BaSrPt2Al3 (Cm)

This crystal was built from Sr2Pt2Al3 (C2/m) by replacing 50% of the Sr by Ba in an ordered pattern.

Method
We optimised the atoms and lattice with plane-wave r2SCAN in our DFT code, keeping the symmetry. For comparison we relaxed it with the hybrid HSE06 (our DFT code), PBEsol (our DFT code) and the machine-learned potential PET-MAD-S 1.6.

Computing times, on virtual CPUs of a shared AMD EPYC server
Method | k-points | One run
r2SCAN (our DFT code) | 9×9×5 | 2.4 min on 1 CPU
PBEsol (our DFT code) | 9×9×5 | 97 s on 1 CPU
v2-sregTM (VASP) | 9×9×5 | not given
r2SCAN+SOC (our DFT code) | 9×9×5 | 3 min on 2 CPUs
HSE06 (our DFT code) | 7×7×4 | 81 s on 4 CPUs
PET-MAD-S 1.6 | n/a | under 1 s on 1 CPU
One run is the wall time to compute the 7-atom cell from scratch, at fixed geometry with those k-points, plus any analysis of its bands, orbitals and charges, which differs between methods.

HSE06 tends to make a metal's bands too wide and its moments too large, so a GGA is often nearer to measurement. The density of states is a broadened average over interpolated bands, and can be 20% or more from the value at the Fermi level itself.

Structure
The crystal is monoclinic (Cm). Its primitive cell in POSCAR format:
BaSrPt2Al3
1.0
5.9382 -2.1013 -0.0656
5.9382 2.1013 -0.0656
-4.0468 0 6.5583
Al Ba Sr Pt
3 1 1 2
Direct
0.0008 0.0008 0.9986
0.1614 0.1614 0.4338
0.838 0.838 0.5729
0.3632 0.3632 0.2349
0.6338 0.6338 0.7606
0.3754 0.3754 0.7892
0.6274 0.6274 0.2099

Properties
Property | r2SCAN | HSE06 | PBEsol | PET-MAD-S 1.6
Formation energy (eV/atom) | −0.854 | −0.871 | −0.773 | −0.870
Volume per atom (Å³) | 23.22 | 23.20 | 22.58 | 23.25
Bulk modulus (GPa) | 71 | 68 | 71 | 64
Density of states within 0.4 eV of E_F (states/eV per atom) | 0.45 | 0.38 | 0.49 | n/a
Shear modulus (GPa) | 34 | 34 | 35 | 35
Debye temperature from elasticity (K) | 255 | 256 | 255 | 258

It has no band gap in r2SCAN. It has none in HSE06 either.

Stability
At 0 K, PBEsol finds no imaginary vibration at the zone centre. Its r2SCAN energy of mixing from Sr2Pt2Al3 and Ba2Pt2Al3 in the C2/m structure is +14 meV/atom.